Relaxed structures: TiAl

In TiAl, one Al atom in 16 was replaced by Mn or Cu. All runs used one cell of 32 atoms, in which the atoms and the lattice relaxed.

Mn substituting for Al in TiAl (P4/mmm), 1 in 16, relaxed in r2SCAN:
{"group": "I4/mmm", "cell": {"a": 11.256, "c": 8.015}, "sites": [["Al", "2b", 0, 0, 0.5], ["Al", "4c", 0, 0.5, 0], ["Al", "8h", 0.2461, 0.2461, 0.5], ["Al", "8i", 0, 0.2491, 0], ["Al", "8j", 0, 0.2464, 0.5], ["Mn", "2a", 0, 0, 0], ["Ti", "16k", 0.1256, 0.3744, 0.25], ["Ti", "16m", 0.1218, 0.1218, 0.2359]]}

Mn substituting for Al in TiAl (P4/mmm), 1 in 16, relaxed in PBEsol:
{"group": "I4/mmm", "cell": {"a": 11.187, "c": 7.972}, "sites": [["Al", "2b", 0, 0, 0.5], ["Al", "4c", 0, 0.5, 0], ["Al", "8h", 0.246, 0.246, 0.5], ["Al", "8i", 0, 0.2488, 0], ["Al", "8j", 0, 0.2467, 0.5], ["Mn", "2a", 0, 0, 0], ["Ti", "16k", 0.1257, 0.3743, 0.25], ["Ti", "16m", 0.1217, 0.1217, 0.2358]]}

Mn substituting for Al in TiAl (P4/mmm), 1 in 16, relaxed in r2SCAN+rVV10:
{"group": "I4/mmm", "cell": {"a": 11.233, "c": 8.002}, "sites": [["Al", "2b", 0, 0, 0.5], ["Al", "4c", 0, 0.5, 0], ["Al", "8h", 0.2461, 0.2461, 0.5], ["Al", "8i", 0, 0.2492, 0], ["Al", "8j", 0, 0.2464, 0.5], ["Mn", "2a", 0, 0, 0], ["Ti", "16k", 0.1256, 0.3744, 0.25], ["Ti", "16m", 0.1218, 0.1218, 0.2359]]}

Cu substituting for Al in TiAl (P4/mmm), 1 in 16, relaxed in r2SCAN:
{"group": "I4/mmm", "cell": {"a": 11.21, "c": 8.11}, "sites": [["Al", "2b", 0, 0, 0.5], ["Al", "4c", 0, 0.5, 0], ["Al", "8h", 0.2498, 0.2498, 0.5], ["Al", "8i", 0, 0.2455, 0], ["Al", "8j", 0, 0.25, 0.5], ["Cu", "2a", 0, 0, 0], ["Ti", "16k", 0.1251, 0.3749, 0.25], ["Ti", "16m", 0.1246, 0.1246, 0.2503]]}

Cu substituting for Al in TiAl (P4/mmm), 1 in 16, relaxed in PBEsol:
{"group": "I4/mmm", "cell": {"a": 11.128, "c": 8.081}, "sites": [["Al", "2b", 0, 0, 0.5], ["Al", "4c", 0, 0.5, 0], ["Al", "8h", 0.25, 0.25, 0.5], ["Al", "8i", 0, 0.2447, 0], ["Al", "8j", 0, 0.2502, 0.5], ["Cu", "2a", 0, 0, 0], ["Ti", "16k", 0.125, 0.375, 0.25], ["Ti", "16m", 0.1247, 0.1247, 0.2509]]}

Cu substituting for Al in TiAl (P4/mmm), 1 in 16, relaxed in r2SCAN+rVV10:
{"group": "I4/mmm", "cell": {"a": 11.187, "c": 8.096}, "sites": [["Al", "2b", 0, 0, 0.5], ["Al", "4c", 0, 0.5, 0], ["Al", "8h", 0.2497, 0.2497, 0.5], ["Al", "8i", 0, 0.2454, 0], ["Al", "8j", 0, 0.2499, 0.5], ["Cu", "2a", 0, 0, 0], ["Ti", "16k", 0.1251, 0.3749, 0.25], ["Ti", "16m", 0.1246, 0.1246, 0.2502]]}
